Relaxed structures from a DFT study of Ge (Fd-3m) with N on 0.781% of the Ge sites (3.4×10²⁰ cm⁻³); periodic array of neutral dopants, at the undoped r2SCAN lattice

They can include metastable forms, forms that only their symmetry keeps from distorting, and reference structures, such as a clean host or a free molecule. Many lattices were held, and may come from another functional.

A doped cell (127 Ge and 1 N atoms), relaxed in r2SCAN on the undoped crystal's lattice:
128
Lattice="0 11.353 11.353 11.353 0 11.353 11.353 11.353 0" pbc="T T T"
Ge 0.649 0.723 0.649
Ge 9.211 9.285 0.649
Ge 3.549 3.55 0.711
Ge 6.384 6.385 0.711
Ge 3.548 0.705 3.548
Ge 0.711 3.55 3.549
Ge 6.384 3.55 3.547
Ge 3.548 6.386 3.548
Ge 9.229 6.386 3.548
Ge 6.384 9.223 3.549
Ge 12.06 9.227 3.543
Ge 9.224 12.063 3.542
Ge 4.966 4.968 4.966
Ge 7.806 7.805 4.966
Ge 10.642 10.645 4.966
Ge 13.482 13.48 4.966
Ge 6.447 0.723 6.447
Ge 3.547 3.55 6.384
Ge 9.211 3.487 6.447
Ge 0.711 6.385 6.384
Ge 6.384 6.387 6.384
Ge 12.06 6.381 6.389
Ge 3.549 9.223 6.384
Ge 9.224 9.224 6.386
Ge 14.906 9.227 6.389
Ge 6.386 12.063 6.386
Ge 12.062 12.062 6.386
Ge 9.224 14.901 6.386
Ge 7.801 4.967 7.801
Ge 4.966 7.805 7.806
Ge 10.642 7.804 7.807
Ge 7.805 10.644 7.805
Ge 13.482 10.645 7.807
Ge 10.643 13.481 7.805
Ge 16.32 13.486 7.801
Ge 13.482 16.32 7.806
N 9.224 0.71 9.224
Ge 6.447 3.487 9.211
Ge 12.002 3.487 9.238
Ge 3.548 6.386 9.229
Ge 9.224 6.381 9.224
Ge 14.901 6.386 9.22
Ge 6.386 9.224 9.224
Ge 12.062 9.224 9.224
Ge 0.649 9.285 9.211
Ge 17.8 9.285 9.238
Ge 3.542 12.063 9.224
Ge 9.224 12.063 9.224
Ge 14.906 12.063 9.224
Ge 6.386 14.901 9.224
Ge 12.062 14.901 9.224
Ge 9.224 17.744 9.224
Ge 19.339 13.301 10.463
Ge 10.647 4.967 10.647
Ge 7.807 7.804 10.642
Ge 13.482 7.805 10.642
Ge 4.966 10.645 10.642
Ge 10.643 10.644 10.643
Ge 16.32 10.64 10.647
Ge 7.805 13.481 10.643
Ge 13.482 13.48 10.642
Ge 10.642 16.321 10.642
Ge 16.351 16.289 10.642
Ge 13.451 19.189 10.642
Ge 9.238 3.487 12.002
Ge 17.8 12.049 12.002
Ge 6.389 6.381 12.06
Ge 12.064 6.387 12.064
Ge 3.543 9.227 12.06
Ge 9.224 9.224 12.062
Ge 14.9 9.223 12.064
Ge 6.386 12.062 12.062
Ge 12.062 12.063 12.062
Ge 9.224 14.901 12.062
Ge 14.906 14.898 12.06
Ge 12.06 17.744 12.06
Ge 13.482 4.968 13.482
Ge 10.642 7.805 13.482
Ge 16.319 7.805 13.482
Ge 7.807 10.645 13.482
Ge 13.482 10.645 13.482
Ge 19.154 10.64 13.481
Ge 4.966 13.48 13.482
Ge 10.642 13.48 13.482
Ge 16.351 13.481 13.451
Ge 22 13.486 13.481
Ge 7.806 16.32 13.482
Ge 13.481 16.32 13.481
Ge 19.159 16.289 13.451
Ge 10.642 19.189 13.451
Ge 16.32 19.158 13.481
Ge 13.451 21.997 13.451
Ge 9.22 6.386 14.901
Ge 6.389 9.227 14.906
Ge 12.064 9.223 14.9
Ge 9.224 12.063 14.906
Ge 14.901 12.067 14.901
Ge 12.06 14.898 14.906
Ge 17.742 14.898 14.896
Ge 14.901 17.739 14.901
Ge 13.482 7.805 16.319
Ge 10.647 10.64 16.32
Ge 16.319 10.645 16.319
Ge 7.801 13.486 16.32
Ge 19.16 13.48 16.319
Ge 16.32 16.32 16.32
Ge 21.995 16.32 16.319
Ge 13.481 19.158 16.32
Ge 13.451 13.481 16.351
Ge 10.642 16.289 16.351
Ge 19.159 19.189 16.351
Ge 16.351 21.997 16.351
Ge 14.896 14.898 17.742
Ge 17.742 17.744 17.742
Ge 9.238 9.285 17.8
Ge 12.002 12.049 17.8
Ge 13.481 10.64 19.154
Ge 16.319 13.48 19.16
Ge 13.451 16.289 19.159
Ge 19.16 16.321 19.16
Ge 16.351 19.189 19.159
Ge 22 19.158 19.154
Ge 10.463 13.301 19.339
Ge 19.339 22.177 19.339
Ge 21.815 22.177 21.815
Ge 13.481 13.486 22
Ge 16.319 16.32 21.995
Ge 19.154 19.158 22
